Relaxed structures from a DFT study of Ti on Ge's site in GeO2 (P3121)

They can include metastable forms and reference structures, such as a clean host or a free molecule. Learned potentials proposed many of the starting structures, and made any amorphous part.

A periodic cell (23 Ge, 48 O and 1 Ti atoms, charge +1, net moment 1 μB), relaxed in DD-RSH-CAM:
72
Lattice="-4.9875 -8.6387 0 -9.9751 0 0 0 0 -11.3487" pbc="T T T"
O -9.218 -4.79 -10.817
O -4.244 -4.699 -10.836
O -6.719 -0.525 -10.802
O -1.724 -0.462 -10.798
O -13.78 -7.314 -10.137
O -8.706 -7.366 -10.008
O -11.178 -3.027 -10.01
O -6.215 -3.03 -10.013
Ti -7.865 -0.04 -9.587
Ge -7.69 -8.637 -9.462
Ge -10.181 -4.311 -9.491
Ge -5.206 -4.302 -9.462
O -11.186 -5.594 -8.911
O -6.19 -5.593 -8.919
O -3.714 -1.26 -8.896
O -8.761 -1.294 -8.771
O -6.704 -8.17 -8.132
O -11.647 -8.102 -8.109
O -9.234 -3.929 -8.103
O -4.224 -3.852 -8.129
Ge -6.095 -6.669 -7.585
Ge -3.628 -2.346 -7.566
Ge -11.019 -6.484 -7.476
Ge -8.649 -2.447 -7.481
O -4.471 -6.901 -7.056
O -9.447 -6.856 -6.986
O -7.015 -2.6 -7.005
O -2.028 -2.598 -7.004
O -12.006 -6.067 -6.175
O -6.948 -6.059 -6.219
O -4.531 -1.728 -6.241
O -9.513 -1.82 -6.15
Ge -3.665 -6.29 -5.662
Ge -6.125 -1.972 -5.668
Ge -8.539 -6.263 -5.628
Ge -1.166 -1.996 -5.644
O -6.765 -0.464 -5.151
O -9.209 -4.771 -5.12
O -4.26 -4.781 -5.135
O -1.748 -0.473 -5.127
O -13.718 -7.377 -4.344
O -8.683 -7.357 -4.322
O -11.234 -3.074 -4.314
O -6.206 -3.025 -4.319
Ge -10.193 -4.323 -3.773
Ge -5.219 -4.318 -3.782
Ge -7.718 -0.009 -3.789
Ge -2.712 -0.015 -3.782
O -11.18 -5.621 -3.252
O -6.256 -5.579 -3.262
O -8.712 -1.284 -3.224
O -3.708 -1.3 -3.247
O -4.223 -3.882 -2.45
O -11.737 -8.183 -2.448
O -6.73 -8.185 -2.447
O -9.231 -3.861 -2.428
Ge -11.115 -6.681 -1.906
Ge -6.156 -6.659 -1.93
Ge -8.613 -2.358 -1.89
Ge -3.597 -2.377 -1.916
O -4.527 -6.834 -1.428
O -6.998 -2.6 -1.365
O -1.989 -2.588 -1.357
O -9.518 -6.922 -1.334
O -7.016 -6.069 -0.565
O -12.007 -6.045 -0.574
O -4.473 -1.764 -0.568
O -9.469 -1.74 -0.519
Ge -3.671 -6.184 -0.102
Ge -8.618 -6.305 -0.01
Ge -11.1 -1.963 -0.013
Ge -6.073 -2.025 -0.048

A periodic cell (23 Ge, 48 O and 1 Ti atoms), relaxed in DD-RSH-CAM:
72
Lattice="-4.9875 -8.6387 0 -9.9751 0 0 0 0 -11.3487" pbc="T T T"
Ge -11.1 -1.983 -11.343
O -9.225 -4.789 -10.791
O -4.248 -4.716 -10.834
O -6.732 -0.503 -10.827
O -1.725 -0.475 -10.793
O -13.741 -7.305 -10.071
O -8.691 -7.367 -10.012
O -11.189 -3.053 -10.001
O -6.213 -3.032 -10.021
Ge -7.685 -8.638 -9.458
Ge -5.208 -4.301 -9.468
Ti -7.752 0 -9.458
Ge -10.195 -4.335 -9.447
O -11.201 -5.602 -8.892
O -6.2 -5.584 -8.915
O -3.7 -1.272 -8.904
O -8.755 -1.33 -8.84
O -6.714 -8.161 -8.123
O -11.712 -8.136 -8.095
O -9.232 -3.921 -8.083
O -4.236 -3.849 -8.125
Ge -6.112 -6.654 -7.572
Ge -3.633 -2.346 -7.566
Ge -11.091 -6.649 -7.532
Ge -8.646 -2.415 -7.519
O -9.481 -6.879 -7
O -4.502 -6.886 -7.028
O -7.025 -2.607 -6.997
O -2.032 -2.584 -7.003
O -6.989 -6.051 -6.222
O -11.987 -6.039 -6.198
O -9.513 -1.793 -6.175
O -4.531 -1.737 -6.234
Ge -13.6 -6.284 -5.676
Ge -8.593 -6.272 -5.663
Ge -6.133 -1.972 -5.674
Ge -1.156 -1.985 -5.653
O -9.208 -4.771 -5.111
O -4.24 -4.781 -5.13
O -6.739 -0.468 -5.122
O -1.743 -0.467 -5.122
O -13.699 -7.366 -4.345
O -8.69 -7.352 -4.33
O -11.22 -3.058 -4.316
O -6.204 -3.035 -4.328
Ge -7.699 -8.638 -3.784
Ge -10.195 -4.322 -3.777
Ge -5.206 -4.317 -3.789
Ge -7.71 0 -3.783
O -6.229 -5.582 -3.251
O -11.192 -5.605 -3.239
O -8.709 -1.274 -3.221
O -3.701 -1.286 -3.24
O -4.22 -3.865 -2.455
O -11.727 -8.172 -2.445
O -6.731 -8.17 -2.445
O -9.229 -3.858 -2.436
Ge -11.121 -6.667 -1.893
Ge -6.143 -6.653 -1.913
Ge -8.612 -2.356 -1.89
Ge -3.605 -2.364 -1.905
O -4.526 -6.849 -1.387
O -7 -2.606 -1.368
O -9.519 -6.903 -1.333
O -2.002 -2.588 -1.343
O -7.021 -6.056 -0.563
O -12.013 -6.032 -0.569
O -4.495 -1.756 -0.57
O -9.489 -1.754 -0.538
Ge -8.622 -6.292 -0.001
Ge -3.659 -6.223 -0.045
Ge -6.105 -1.989 -0.037

A periodic cell (23 Ge, 48 O and 1 Ti atoms, charge +1, net moment 1 μB), relaxed in DD-RSH-CAM:
72
Lattice="-4.9875 -8.6387 0 -9.9751 0 0 0 0 -11.3487" pbc="T T T"
Ge -11.087 -1.966 -11.335
O -9.215 -4.783 -10.792
O -4.26 -4.715 -10.812
O -6.664 -0.536 -10.83
O -1.722 -0.462 -10.792
O -13.753 -7.353 -10.153
O -8.712 -7.379 -10.021
O -11.176 -3.035 -9.994
O -6.2 -3.038 -10.001
Ge -10.19 -4.327 -9.456
Ge -2.705 0 -9.458
Ge -5.199 -4.327 -9.42
Ti -12.854 -8.602 -9.338
O -11.203 -5.593 -8.9
O -6.2 -5.605 -8.901
O -3.715 -1.277 -8.916
O -8.799 -1.313 -8.763
O -6.718 -8.175 -8.12
O -11.699 -8.108 -8.138
O -9.22 -3.933 -8.087
O -4.228 -3.85 -8.1
Ge -6.119 -6.675 -7.553
Ge -3.627 -2.335 -7.561
Ge -11.061 -6.613 -7.528
Ge -8.658 -2.452 -7.457
O -4.486 -6.903 -7.055
O -9.462 -6.876 -7.004
O -7.018 -2.589 -6.991
O -2.026 -2.573 -7.003
O -11.987 -6.056 -6.204
O -6.978 -6.055 -6.204
O -4.528 -1.713 -6.239
O -9.514 -1.817 -6.124
Ge -13.603 -6.291 -5.683
Ge -8.588 -6.264 -5.653
Ge -6.12 -1.96 -5.66
Ge -1.173 -1.982 -5.634
O -9.219 -4.759 -5.124
O -4.241 -4.787 -5.143
O -6.743 -0.46 -5.112
O -1.747 -0.453 -5.125
O -13.71 -7.368 -4.351
O -8.702 -7.339 -4.32
O -11.252 -3.061 -4.301
O -6.188 -3.024 -4.318
Ge -12.71 -8.635 -3.778
Ge -7.704 -8.624 -3.789
Ge -10.212 -4.323 -3.788
Ge -5.203 -4.323 -3.799
O -11.198 -5.618 -3.255
O -6.249 -5.567 -3.256
O -3.695 -1.288 -3.254
O -8.73 -1.27 -3.223
O -4.216 -3.875 -2.453
O -11.764 -8.173 -2.412
O -6.742 -8.169 -2.442
O -9.25 -3.864 -2.436
Ge -11.12 -6.665 -1.903
Ge -6.161 -6.646 -1.925
Ge -8.655 -2.356 -1.905
Ge -3.548 -2.381 -1.947
O -4.532 -6.821 -1.42
O -7.022 -2.586 -1.388
O -1.958 -2.584 -1.351
O -9.528 -6.915 -1.325
O -12.011 -6.033 -0.567
O -7.023 -6.046 -0.564
O -4.461 -1.79 -0.591
O -9.459 -1.739 -0.512
Ge -3.669 -6.194 -0.088
Ge -6.031 -2.16 -0.096
Ge -8.624 -6.292 -0.003

A periodic cell (24 Ge and 48 O atoms), relaxed in HSE06:
72
Lattice="-4.9875 -8.6387 0 -9.9751 0 0 0 0 -11.3487" pbc="T T T"
Ge -8.616 -6.277 -11.326
Ge -3.62 -6.27 -11.333
Ge -11.106 -1.963 -11.331
Ge -6.109 -1.962 -11.329
O -9.218 -4.735 -10.804
O -4.251 -4.739 -10.804
O -6.709 -0.416 -10.811
O -1.749 -0.426 -10.811
O -13.701 -7.327 -9.956
O -11.248 -3.034 -9.964
O -6.259 -3.02 -9.952
O -8.735 -7.339 -9.948
Ge -10.212 -4.324 -9.435
Ge -5.237 -4.323 -9.428
Ge -7.703 0.001 -9.439
Ge -2.731 -0.01 -9.434
O -11.22 -5.638 -8.921
O -6.257 -5.627 -8.909
O -8.729 -1.299 -8.919
O -3.756 -1.312 -8.916
O -11.696 -8.235 -8.064
O -6.722 -8.236 -8.066
O -9.232 -3.89 -8.063
O -4.243 -3.911 -8.059
Ge -11.083 -6.696 -7.545
Ge -6.108 -6.699 -7.543
Ge -8.599 -2.363 -7.546
Ge -3.621 -2.375 -7.543
O -9.444 -6.923 -7.019
O -4.463 -6.93 -7.037
O -6.969 -2.621 -7.019
O -1.98 -2.608 -7.027
O -11.944 -6.051 -6.176
O -6.949 -6.062 -6.158
O -9.455 -1.722 -6.178
O -4.476 -1.724 -6.173
Ge -13.584 -6.285 -5.661
Ge -11.095 -1.963 -5.657
Ge -8.592 -6.283 -5.641
Ge -6.114 -1.971 -5.649
O -9.189 -4.738 -5.123
O -4.227 -4.749 -5.138
O -6.733 -0.435 -5.125
O -1.74 -0.429 -5.129
O -8.741 -7.353 -4.274
O -13.733 -7.35 -4.291
O -11.23 -3.033 -4.291
O -6.238 -3.037 -4.278
Ge -10.199 -4.328 -3.767
Ge -5.215 -4.344 -3.761
Ge -7.728 -0.014 -3.76
Ge -2.737 -0.023 -3.758
O -11.212 -5.648 -3.269
O -6.234 -5.653 -3.249
O -8.75 -1.317 -3.24
O -3.753 -1.335 -3.248
O -11.736 -8.229 -2.384
O -6.744 -8.247 -2.38
O -9.233 -3.914 -2.378
O -4.225 -3.945 -2.387
Ge -11.108 -6.691 -1.88
Ge -6.122 -6.709 -1.868
Ge -8.611 -2.377 -1.863
Ge -3.617 -2.401 -1.875
O -6.969 -2.604 -1.352
O -1.973 -2.616 -1.36
O -4.492 -6.961 -1.329
O -9.48 -6.943 -1.334
O -11.977 -5.998 -0.538
O -6.984 -6.037 -0.514
O -4.466 -1.753 -0.499
O -9.463 -1.726 -0.49

A periodic cell (23 Ge, 48 O and 1 Ti atoms, charge +4, net moment 2 μB), relaxed in HSE06:
72
Lattice="-4.9875 -8.6387 0 -9.9751 0 0 0 0 -11.3487" pbc="T T T"
Ge -11.077 -2.022 -11.272
O -6.559 -0.372 -10.896
O -9.183 -4.781 -10.762
O -4.141 -4.587 -10.804
O -1.799 -0.495 -10.792
O -8.987 -7.524 -10.062
O -6.332 -3.023 -9.985
O -13.483 -7.423 -9.888
O -11.169 -3.053 -9.853
Ti -10.956 -7.798 -9.825
O -14.072 -8.41 -9.586
Ge -5.287 -4.326 -9.503
Ge -10.177 -4.38 -9.396
Ge -2.78 -0.11 -9.426
O -6.248 -5.709 -9.073
O -11.079 -5.898 -8.994
O -3.91 -1.317 -8.934
O -11.37 -8.268 -8.2
O -6.892 -8.178 -8.059
O -4.351 -3.959 -8.085
O -9.223 -4.212 -7.967
Ge -6.148 -6.667 -7.624
Ge -3.751 -2.421 -7.571
Ge -11.079 -6.736 -7.338
O -4.518 -6.925 -7.093
O -2.092 -2.619 -7.095
O -9.457 -6.942 -6.832
O -7.023 -2.955 -6.675
Ge -8.695 -3.293 -6.618
O -12.075 -5.968 -6.208
O -6.938 -5.944 -6.23
O -9.579 -1.894 -6.169
O -4.548 -1.712 -6.2
Ge -3.746 -6.286 -5.681
Ge -1.291 -1.957 -5.713
Ge -8.485 -6.292 -5.563
Ge -6.104 -1.992 -5.524
O -9.082 -4.566 -5.239
O -6.832 -0.451 -5.194
O -1.822 -0.389 -5.211
O -4.275 -4.739 -5.078
O -13.828 -7.351 -4.316
O -11.368 -3.046 -4.334
O -8.626 -7.24 -4.132
O -6.076 -2.897 -4.019
Ge -10.231 -4.215 -3.798
Ge -7.818 -0.024 -3.814
Ge -2.716 -0.048 -3.765
Ge -5.259 -4.378 -3.71
O -11.015 -5.732 -3.547
O -3.71 -1.395 -3.275
O -8.808 -1.341 -3.267
O -6.367 -5.594 -3.197
O -11.795 -8.203 -2.469
O -6.685 -8.348 -2.392
O -9.262 -3.905 -2.41
O -4.123 -4.067 -2.239
Ge -11.1 -6.677 -2.088
Ge -6.176 -6.774 -1.914
Ge -8.639 -2.358 -1.866
Ge -3.554 -2.339 -1.841
O -4.504 -6.779 -1.439
O -6.996 -2.633 -1.383
O -9.616 -7.026 -1.256
O -1.97 -2.728 -1.273
Ge -3.693 -5.358 -0.904
O -11.991 -5.778 -0.849
O -6.991 -6.194 -0.482
O -4.478 -1.773 -0.513
O -9.453 -1.758 -0.45
Ge -8.634 -6.283 -0.044
Ge -6.133 -2.015 -0.029

A periodic cell (23 Ge, 48 O and 1 Ti atoms, charge +2), relaxed in r2SCAN:
72
Lattice="-4.9875 -8.6387 0 -9.9751 0 0 0 0 -11.3487" pbc="T T T"
Ge -8.543 -6.301 -11.321
Ge -11.006 -2.05 -11.297
O -6.253 -0.223 -10.999
O -4.323 -4.434 -10.92
O -1.687 -0.479 -10.86
O -9.262 -4.772 -10.827
O -13.774 -8.309 -10.282
O -13.917 -6.873 -9.954
Ti -12.052 -7.732 -9.9
O -8.731 -7.37 -9.939
O -11.229 -3.075 -9.851
O -6.324 -2.836 -9.933
Ge -5.362 -4.224 -9.466
Ge -2.699 -0.077 -9.472
Ge -10.263 -4.47 -9.418
O -11.245 -5.919 -8.983
O -6.371 -5.599 -9.027
O -3.776 -1.373 -8.991
O -11.768 -8.288 -8.182
O -6.701 -8.272 -8.072
O -4.326 -3.976 -8.064
O -9.304 -4.321 -7.949
Ge -6.103 -6.677 -7.645
Ge -3.7 -2.409 -7.574
Ge -11.121 -6.853 -7.397
O -4.438 -6.865 -7.117
O -2.065 -2.704 -6.996
O -9.452 -7.11 -6.944
O -7.065 -2.975 -6.786
Ge -8.749 -3.369 -6.61
O -4.578 -1.637 -6.253
O -6.956 -5.979 -6.238
O -11.936 -6.004 -6.105
O -9.547 -1.904 -6.104
Ge -3.676 -6.206 -5.674
Ge -8.545 -6.368 -5.641
Ge -6.167 -1.967 -5.612
Ge -1.28 -1.951 -5.625
O -6.882 -0.395 -5.258
O -9.179 -4.654 -5.24
O -4.278 -4.626 -5.193
O -1.833 -0.347 -5.19
O -13.843 -7.283 -4.287
O -8.77 -7.262 -4.155
O -11.352 -3.035 -4.22
O -6.221 -2.888 -4.107
Ge -12.801 -8.617 -3.805
Ge -10.228 -4.257 -3.681
Ge -5.229 -4.293 -3.74
Ge -2.789 -0.033 -3.729
O -6.345 -5.606 -3.354
O -3.723 -1.445 -3.296
O -11.22 -5.618 -3.205
O -8.819 -1.303 -3.221
O -11.716 -8.271 -2.455
O -6.736 -8.298 -2.365
O -4.134 -4.064 -2.36
O -9.034 -3.955 -2.45
Ge -6.171 -6.687 -1.978
Ge -11.072 -6.763 -1.859
Ge -3.462 -2.495 -1.889
Ge -8.484 -2.373 -1.849
O -4.465 -6.859 -1.534
O -9.409 -6.97 -1.363
O -1.792 -2.783 -1.381
O -6.796 -2.567 -1.409
O -6.895 -6.017 -0.513
O -4.228 -1.779 -0.487
O -11.997 -6.254 -0.366
O -9.309 -1.881 -0.374
Ge -3.796 -5.961 -0.212
Ge -5.92 -1.899 -0.03

A periodic cell (24 Ge and 48 O atoms), relaxed in DD-RSH-CAM:
72
Lattice="-4.9875 -8.6387 0 -9.9751 0 0 0 0 -11.3487" pbc="T T T"
Ge -8.631 -6.293 -11.323
Ge -3.638 -6.282 -11.336
Ge -6.126 -1.973 -11.321
Ge -1.148 -1.973 -11.323
O -9.235 -4.786 -10.777
O -4.245 -4.789 -10.768
O -6.734 -0.466 -10.78
O -1.751 -0.465 -10.773
O -13.693 -7.357 -9.99
O -8.708 -7.361 -9.98
O -11.206 -3.044 -9.982
O -6.195 -3.031 -9.969
Ge -12.687 -8.629 -9.439
Ge -10.2 -4.317 -9.434
Ge -5.205 -4.32 -9.423
Ge -2.721 0 -9.433
O -11.195 -5.591 -8.869
O -6.21 -5.593 -8.87
O -8.693 -1.26 -8.865
O -3.711 -1.285 -8.883
O -11.701 -8.175 -8.106
O -6.739 -8.173 -8.092
O -4.225 -3.863 -8.088
O -9.218 -3.847 -8.11
Ge -11.109 -6.673 -7.538
Ge -6.128 -6.672 -7.535
Ge -3.629 -2.353 -7.54
Ge -8.611 -2.347 -7.542
O -9.503 -6.898 -6.979
O -4.522 -6.91 -6.988
O -7.021 -2.613 -6.974
O -2.025 -2.576 -6.983
O -12.001 -6.079 -6.197
O -7.01 -6.067 -6.19
O -9.499 -1.76 -6.197
O -4.526 -1.739 -6.208
Ge -13.607 -6.303 -5.648
Ge -8.615 -6.298 -5.637
Ge -11.106 -1.976 -5.646
Ge -6.125 -1.985 -5.644
O -9.219 -4.794 -5.091
O -4.237 -4.799 -5.093
O -6.747 -0.481 -5.104
O -1.726 -0.467 -5.089
O -13.695 -7.374 -4.307
O -8.705 -7.381 -4.306
O -11.196 -3.053 -4.309
O -6.188 -3.041 -4.291
Ge -10.195 -4.328 -3.755
Ge -5.205 -4.337 -3.75
Ge -7.709 -0.016 -3.758
Ge -2.715 -0.019 -3.757
O -11.193 -5.611 -3.213
O -6.221 -5.608 -3.213
O -8.705 -1.294 -3.201
O -3.699 -1.317 -3.224
O -11.72 -8.188 -2.424
O -6.749 -8.188 -2.408
O -9.231 -3.866 -2.409
O -4.239 -3.89 -2.398
Ge -11.12 -6.681 -1.872
Ge -6.144 -6.678 -1.87
Ge -8.624 -2.362 -1.857
Ge -3.635 -2.375 -1.869
O -9.518 -6.916 -1.306
O -4.535 -6.897 -1.325
O -7.022 -2.599 -1.298
O -2.031 -2.597 -1.309
O -12.01 -6.051 -0.545
O -7.026 -6.064 -0.531
O -9.517 -1.744 -0.525
O -4.528 -1.743 -0.545
